Monoclinic Ta2RuSi2 from first principles

The starting structure is a calculated one from the Alexandria database (agm002240590).

r2SCAN: meta-GGA DFT (our DFT code), gave the structure
HSE06: hybrid DFT (our DFT code), at the r2SCAN geometry
PBEsol: plane-wave DFT (our DFT code), relaxed for itself
SevenNet-l3i5: machine-learned potential, relaxed for itself

Computing times, on virtual CPUs of a shared AMD EPYC server
Method | k-points | One run
r2SCAN (our DFT code) | 9×9×4 | 92 s on 1 CPU
r2SCAN (VASP) | 9×9×4 | not given
PBEsol (our DFT code) | 9×9×4 | 62 s on 1 CPU
r2SCAN-L (VASP) | 9×9×4 | not given
r2SCAN+rVV10 (our DFT code) | 9×9×4 | 64 s on 1 CPU
HSE06 (our DFT code) | 9×9×4 | 80 s on 8 CPUs
SevenNet-l3i5 | n/a | under 1 s on 1 CPU
One run is the wall time to compute the 10-atom cell from scratch, at fixed geometry with those k-points, plus any analysis of its bands, orbitals and charges, which differs between methods.

HSE06 tends to make a metal's bands too wide and its moments too large, so a GGA is often nearer to measurement. The density of states is a broadened average over interpolated bands, and can be 20% or more from the value at the Fermi level itself.

The crystal is monoclinic (C2/m). Its primitive cell in POSCAR format:
Ta2RuSi2
1.0
4.9028 -1.9173 -0.0042
4.9028 1.9173 -0.0042
-4.3372 0 7.9628
Si Ru Ta
4 2 4
Direct
0.3643 0.3643 0.9263
0.6357 0.6357 0.0737
0.4767 0.4767 0.6176
0.5233 0.5233 0.3824
0.2789 0.2789 0.131
0.7211 0.7211 0.869
0.0139 0.0139 0.183
0.9861 0.9861 0.817
0.1881 0.1881 0.5976
0.8119 0.8119 0.4024

Property | r2SCAN | HSE06 | PBEsol | SevenNet-l3i5
Formation energy (eV/atom) | −0.584 | n/a | −0.595 | −0.604
Volume per atom (Å³) | 14.96 | n/a | 14.83 | 15.33
Bulk modulus (GPa) | n/a | n/a | 235 | 213
Density of states at E_F (states/eV per atom) | 0.40 | 0.32 | 0.43 | n/a
Shear modulus (GPa) | n/a | n/a | 109 | 67
Debye temperature from elasticity (K) | n/a | n/a | 414 | 330
Highest phonon at Γ (cm⁻¹) | n/a | n/a | 497 | 489

It has no band gap in r2SCAN, and the states at the Fermi level are mainly Ta d and Ru d. It has none in HSE06 either.

At 0 K, PBEsol finds no imaginary vibration at the zone centre.